Computed properties of ScTaSbP (P-6m2)

The starting structure is that of Ti2PSb (P6_3/mmc), with Ti replaced by equal parts of Sc and Ta in one ordered arrangement.

Method
Structure relaxed by PBEsol in the program VASP. Relaxed separately: the machine-learned potential PET-OMat-S.

Computing times, on virtual CPUs of a shared server
Method | k-points | One run
PBEsol (VASP) | 11×11×3 | 2.4 min on 1 CPU
PET-OMat-S | n/a | under 1 s on 1 CPU
One run is the wall time to compute the 8-atom cell from scratch, at fixed geometry with those k-points, plus any analysis of its bands, orbitals and charges, which differs between methods.

A machine-learned potential finds that this structure, once disturbed, distorts and gains at least 12 meV per atom. The density of states is a broadened average over interpolated bands, and can be 20% or more from the value at the Fermi level itself. The formation energy's elemental references include orthorhombic P. The k-mesh alone can make changes of about 3% in the density of states, so its trend here is hardly resolved.

Structure
The crystal is hexagonal (P-6m2). Its primitive cell in JSON:
{"lattice_angstrom": [[3.1718, 1.8312, 0.0], [-3.1718, 1.8312, 0.0], [0.0, 0.0, 13.2471]], "species": ["P", "P", "Sc", "Sc", "Sb", "Sb", "Ta", "Ta"], "fractional": [[0.0, 0.0, 0.2405], [0.0, 0.0, 0.7595], [0.6667, 0.3333, 0.3461], [0.6667, 0.3333, 0.6539], [0.6667, 0.3333, 0.0], [0.3333, 0.6667, 0.5], [0.3333, 0.6667, 0.1432], [0.3333, 0.6667, 0.8568]]}

Stability
At 0 K, PET-OMat-S finds it unstable, with imaginary vibration in a supercell of 32 atoms (down to 61i cm⁻¹).

Properties
Property | PBEsol | PET-OMat-S
Formation energy (eV/atom) | −0.839 | −0.747
Volume per atom (Å³) | 19.24 | 19.96
Bulk modulus (GPa) | n/a | 108
Density of states at E_F (states/eV per atom) | 0.39 | n/a

It has no band gap in PBEsol, and the states at the Fermi level are mainly Ta d and Sc d.